Computed properties of Te2SeO9 (P4/mmm)

Te2SeO9 was modelled from W2MoO9 (P4/mmm; itself made from WO3 by substitution) by replacing W by Te, then replacing Mo by Re, then replacing Re by Se.

Structure relaxed by PBE in the program Quantum ESPRESSO. Also run on that structure: r2SCAN (VASP). Relaxed separately: the machine-learned potential PET-OMat-S.

Computing times, on virtual CPUs of a shared server
Method | k-points | One run
PBE (Quantum ESPRESSO) | 9×9×3 | 3.1 min on 8 CPUs
r2SCAN (VASP) | 9×9×3 | not given
PET-OMat-S | n/a | under 1 s on 1 CPU
One run is the wall time to compute the 12-atom cell from scratch, at fixed geometry with those k-points, plus any analysis of its bands, orbitals and charges, which differs between methods.

A machine-learned potential finds that this structure, once disturbed, distorts and gains at least 156 meV per atom. The density of states is a broadened average over interpolated bands, and can be 20% or more from the value at the Fermi level itself. The orbitals' densities at the program's own Fermi level add up to more than the PBE density of states. Two such values in three are over 10% too low, and some by half.

Property | Method and value
Formation energy (eV/atom) | PBE gives −0.235
Volume per atom (Å³) | PBE gives 13.81, PET-OMat-S gives 13.68
Bulk modulus (GPa) | PET-OMat-S gives 119
Density of states within 0.4 eV of E_F (states/eV per atom) | PBE gives 0.39, r2SCAN gives 0.33

It has no band gap in PBE, and the states at the Fermi level are mainly O p. In VASP, PBE gives a formation energy of −0.364 eV/atom.

At 0 K, PET-OMat-S finds it unstable, with imaginary vibration at the zone centre (down to 298i cm⁻¹).

data_Te2SeO9
_symmetry_space_group_name_H-M 'P4/mmm'
_symmetry_Int_Tables_number 123
_cell_length_a 3.816
_cell_length_b 3.816
_cell_length_c 11.377
_cell_angle_alpha 90
_cell_angle_beta 90
_cell_angle_gamma 90
loop_
_atom_site_label
_atom_site_fract_x
_atom_site_fract_y
_atom_site_fract_z
O1 0 0 0.1583
O2 0 0.5 0.3259
O3 0 0.5 0
O4 0 0 0.5
Se1 0 0 0
Te1 0 0 0.3309